Relaxed structures: Cu3Zn

In Cu3Zn, every Cu atom was replaced by Zr, Ag or Au. Each began in the structure of Cu3Zn, and the atoms and the lattice relaxed within its symmetry.

Cu3Zn (I4/mmm), relaxed in vdW-DF3-opt2 (Quantum ESPRESSO):
{"group": "I4/mmm", "cell": {"a": 3.633, "c": 7.229}, "sites": [["Cu", "2a", 0, 0, 0], ["Cu", "4d", 0, 0.5, 0.25], ["Zn", "2b", 0, 0, 0.5]]}

Cu3Zn (I4/mmm), relaxed in LDA (GPAW):
{"group": "I4/mmm", "cell": {"a": 3.576, "c": 7.118}, "sites": [["Cu", "2a", 0, 0, 0], ["Cu", "4d", 0, 0.5, 0.25], ["Zn", "2b", 0, 0, 0.5]]}

Cu3Zn (I4/mmm), relaxed in r2SCAN+SOC (our DFT code):
{"group": "I4/mmm", "cell": {"a": 3.633, "c": 7.218}, "sites": [["Cu", "2a", 0, 0, 0], ["Cu", "4d", 0, 0.5, 0.25], ["Zn", "2b", 0, 0, 0.5]]}

Cu3Zn (I4/mmm), relaxed in vdW-DF-C09 (SIESTA):
{"group": "I4/mmm", "cell": {"a": 3.617, "c": 7.182}, "sites": [["Cu", "2a", 0, 0, 0], ["Cu", "4d", 0, 0.5, 0.25], ["Zn", "2b", 0, 0, 0.5]]}

Zr3Zn (I4/mmm), relaxed in r2SCAN (our DFT code):
{"group": "I4/mmm", "cell": {"a": 4.276, "c": 8.995}, "sites": [["Zn", "2b", 0, 0, 0.5], ["Zr", "2a", 0, 0, 0], ["Zr", "4d", 0, 0.5, 0.25]]}

Zr3Zn (I4/mmm), relaxed in PBEsol (our DFT code):
{"group": "I4/mmm", "cell": {"a": 4.232, "c": 8.849}, "sites": [["Zn", "2b", 0, 0, 0.5], ["Zr", "2a", 0, 0, 0], ["Zr", "4d", 0, 0.5, 0.25]]}

Zr3Zn (I4/mmm), relaxed in vdW-DF3-opt2 (Quantum ESPRESSO):
{"group": "I4/mmm", "cell": {"a": 4.248, "c": 8.896}, "sites": [["Zn", "2b", 0, 0, 0.5], ["Zr", "2a", 0, 0, 0], ["Zr", "4d", 0, 0.5, 0.25]]}

Zr3Zn (I4/mmm), relaxed in LDA (GPAW):
{"group": "I4/mmm", "cell": {"a": 4.181, "c": 8.727}, "sites": [["Zn", "2b", 0, 0, 0.5], ["Zr", "2a", 0, 0, 0], ["Zr", "4d", 0, 0.5, 0.25]]}

Zr3Zn (I4/mmm), relaxed in r2SCAN+SOC (our DFT code):
{"group": "I4/mmm", "cell": {"a": 4.276, "c": 8.995}, "sites": [["Zn", "2b", 0, 0, 0.5], ["Zr", "2a", 0, 0, 0], ["Zr", "4d", 0, 0.5, 0.25]]}

Zr3Zn (I4/mmm), relaxed in HSE06 (our DFT code):
{"group": "I4/mmm", "cell": {"a": 4.284, "c": 9.026}, "sites": [["Zn", "2b", 0, 0, 0.5], ["Zr", "2a", 0, 0, 0], ["Zr", "4d", 0, 0.5, 0.25]]}

Zr3Zn (I4/mmm), relaxed in vdW-DF-C09 (SIESTA):
{"group": "I4/mmm", "cell": {"a": 4.224, "c": 8.84}, "sites": [["Zn", "2b", 0, 0, 0.5], ["Zr", "2a", 0, 0, 0], ["Zr", "4d", 0, 0.5, 0.25]]}

Ag3Zn (I4/mmm), relaxed in r2SCAN (our DFT code):
{"group": "I4/mmm", "cell": {"a": 4.047, "c": 8.044}, "sites": [["Ag", "2a", 0, 0, 0], ["Ag", "4d", 0, 0.5, 0.25], ["Zn", "2b", 0, 0, 0.5]]}

Ag3Zn (I4/mmm), relaxed in PBEsol (our DFT code):
{"group": "I4/mmm", "cell": {"a": 3.999, "c": 7.991}, "sites": [["Ag", "2a", 0, 0, 0], ["Ag", "4d", 0, 0.5, 0.25], ["Zn", "2b", 0, 0, 0.5]]}

Ag3Zn (I4/mmm), relaxed in vdW-DF3-opt2 (Quantum ESPRESSO):
{"group": "I4/mmm", "cell": {"a": 4.04, "c": 8.065}, "sites": [["Ag", "2a", 0, 0, 0], ["Ag", "4d", 0, 0.5, 0.25], ["Zn", "2b", 0, 0, 0.5]]}

Ag3Zn (I4/mmm), relaxed in LDA (GPAW):
{"group": "I4/mmm", "cell": {"a": 3.94, "c": 7.911}, "sites": [["Ag", "2a", 0, 0, 0], ["Ag", "4d", 0, 0.5, 0.25], ["Zn", "2b", 0, 0, 0.5]]}

Ag3Zn (I4/mmm), relaxed in r2SCAN+SOC (our DFT code):
{"group": "I4/mmm", "cell": {"a": 4.045, "c": 8.042}, "sites": [["Ag", "2a", 0, 0, 0], ["Ag", "4d", 0, 0.5, 0.25], ["Zn", "2b", 0, 0, 0.5]]}

Ag3Zn (I4/mmm), relaxed in HSE06 (our DFT code):
{"group": "I4/mmm", "cell": {"a": 4.071, "c": 8.175}, "sites": [["Ag", "2a", 0, 0, 0], ["Ag", "4d", 0, 0.5, 0.25], ["Zn", "2b", 0, 0, 0.5]]}

Au3Zn (I4/mmm), unstable to distortion according to a learned potential, relaxed in PBEsol (our DFT code):
{"group": "I4/mmm", "cell": {"a": 3.967, "c": 8.272}, "sites": [["Au", "2a", 0, 0, 0], ["Au", "4d", 0, 0.5, 0.25], ["Zn", "2b", 0, 0, 0.5]]}

Au3Zn (I4/mmm), unstable to distortion according to a learned potential, relaxed in vdW-DF3-opt2 (Quantum ESPRESSO):
{"group": "I4/mmm", "cell": {"a": 4.0, "c": 8.345}, "sites": [["Au", "2a", 0, 0, 0], ["Au", "4d", 0, 0.5, 0.25], ["Zn", "2b", 0, 0, 0.5]]}

Au3Zn (I4/mmm), unstable to distortion according to a learned potential, relaxed in LDA (GPAW):
{"group": "I4/mmm", "cell": {"a": 3.947, "c": 8.233}, "sites": [["Au", "2a", 0, 0, 0], ["Au", "4d", 0, 0.5, 0.25], ["Zn", "2b", 0, 0, 0.5]]}

Au3Zn (I4/mmm), unstable to distortion according to a learned potential, relaxed in r2SCAN+SOC (our DFT code):
{"group": "I4/mmm", "cell": {"a": 3.989, "c": 8.308}, "sites": [["Au", "2a", 0, 0, 0], ["Au", "4d", 0, 0.5, 0.25], ["Zn", "2b", 0, 0, 0.5]]}

Au3Zn (I4/mmm), unstable to distortion according to a learned potential, relaxed in HSE06 (our DFT code):
{"group": "I4/mmm", "cell": {"a": 4.05, "c": 8.209}, "sites": [["Au", "2a", 0, 0, 0], ["Au", "4d", 0, 0.5, 0.25], ["Zn", "2b", 0, 0, 0.5]]}

Au3Zn (I4/mmm), unstable to distortion according to a learned potential, relaxed in vdW-DF-C09 (SIESTA):
{"group": "I4/mmm", "cell": {"a": 3.983, "c": 8.201}, "sites": [["Au", "2a", 0, 0, 0], ["Au", "4d", 0, 0.5, 0.25], ["Zn", "2b", 0, 0, 0.5]]}
